Hf2AsP (P63/mmc)

The starting structure is a calculated one from the Alexandria database (agm002178186).

The geometry is from PBEsol (our DFT code, 420 eV cutoff) under symmetry constraints. Values from the machine-learned potential PET-MAD-S 1.6 follow a separate relaxation.

Computing times, on virtual CPUs of a shared AMD EPYC server
Method | k-points | One run
PBEsol (our DFT code) | 13×13×3 | 42 s on 1 CPU
r2SCAN (VASP) | 13×13×3 | not given
r2SCAN-L (VASP) | 13×13×3 | not given
SCAN+rVV10 (VASP) | 13×13×3 | not given
HSE06 (our DFT code) | 12×12×3 | 42 s on 12 CPUs
PET-MAD-S 1.6 | n/a | under 1 s on 1 CPU
One run is the wall time to compute the 8-atom cell from scratch, at fixed geometry with those k-points, plus any analysis of its bands, orbitals and charges, which differs between methods.

The formation energy's elemental references include orthorhombic P. The density of states is a broadened average over interpolated bands, and can be 20% or more from the value at the Fermi level itself.

Property | PBEsol | PET-MAD-S 1.6
Formation energy (eV/atom) | −1.275 | −1.348
Volume per atom (Å³) | 18.26 | 18.65
Bulk modulus (GPa) | 147 | 139
Density of states at E_F (states/eV per atom) | 0.23 | n/a
Shear modulus (GPa) | 86 | 81
Debye temperature from elasticity (K) | 358 | 350
Highest phonon at Γ (cm⁻¹) | 390 | 389

It has no band gap in PBEsol, and the states at the Fermi level are mainly Hf d. It has none in HSE06 either.

At 0 K, PBEsol finds no imaginary vibration at the zone centre.

The crystal is hexagonal (P63/mmc). Its primitive cell in extended XYZ format, in Å:
8
Lattice="3.6772 0 0 -1.8386 3.1845 0 0 0 12.4776" pbc="T T T"
P 0 0 0
P 0 0 6.239
As 0 2.123 3.119
As 1.839 1.062 9.358
Hf 0 2.123 7.632
Hf 1.839 1.062 4.846
Hf 1.839 1.062 1.393
Hf 0 2.123 11.085